Mn2CoNi (Pmmm)

This crystal was derived from Fe2CoNi (Pmmm; itself made from NiFe by substitution) by replacing Fe by Mn.

How was it computed?
VASP relaxed the cell in PBEsol, with PBE PAW potentials (Mn_pv, Co, Ni), a 500 eV cutoff, Gaussian smearing of 0.1 eV. That geometry also served for all-electron LDA (FLEUR). A copy was also relaxed with the machine-learned potential PET-OMat-S.

Computing times, on virtual CPUs of a shared server
Method | k-points | One run
PBEsol (VASP) | 15×11×7 | not given
LDA (FLEUR) | 15×11×7 | 39 min on 2 CPUs
PET-OMat-S | n/a | under 1 s on 1 CPU
One run is the wall time to compute the 4-atom cell from scratch, at fixed geometry with those k-points, plus any analysis of its bands, orbitals and charges, which differs between methods.

The density of states is a broadened average over interpolated bands, and can be 20% or more from the value at the Fermi level itself. In a related crystal, the mean Fermi velocity still moved on a denser k-mesh. The formation energy's elemental references include antiferromagnetic fcc Mn. The Fermi velocity is from interpolated bands, which at times puts it 10 to 20% too low. Bulk Mn2CoNi was computed with parallel spins. At its relaxed geometry under PBEsol, one antiparallel start ends about 90 meV per magnetic atom lower, so the moment, gap and stability given are not the ground state's.

Where are the atoms?
The crystal is orthorhombic (Pmmm). Its primitive cell in extended XYZ format, in Å:
4
Lattice="2.4199 0 0 0 3.5071 0 0 0 4.8418" pbc="T T T"
Mn 0 0 3.659
Mn 0 0 1.182
Co 1.21 1.754 0
Ni 1.21 1.754 2.421

What does the calculation predict?
Property | PBEsol | PET-OMat-S | LDA
Formation energy (eV/atom) | 0.017 | 0.006 | n/a
Spin moment per atom (μB) | 0.61 | n/a | 0.00
Volume per atom (Å³) | 10.27 | 10.61 | n/a
Bulk modulus (GPa) | n/a | 175 | n/a
Density of states at E_F (states/eV per atom) | 1.37 | n/a | 1.69
Mean Fermi velocity (10⁵ m/s) | 2.3 | n/a | 2.1

It has no band gap in PBEsol, and the states at the Fermi level are mainly Mn d and Co d.

What is known of its stability?
At 0 K, PET-OMat-S finds no imaginary vibration in a supercell of 64 atoms.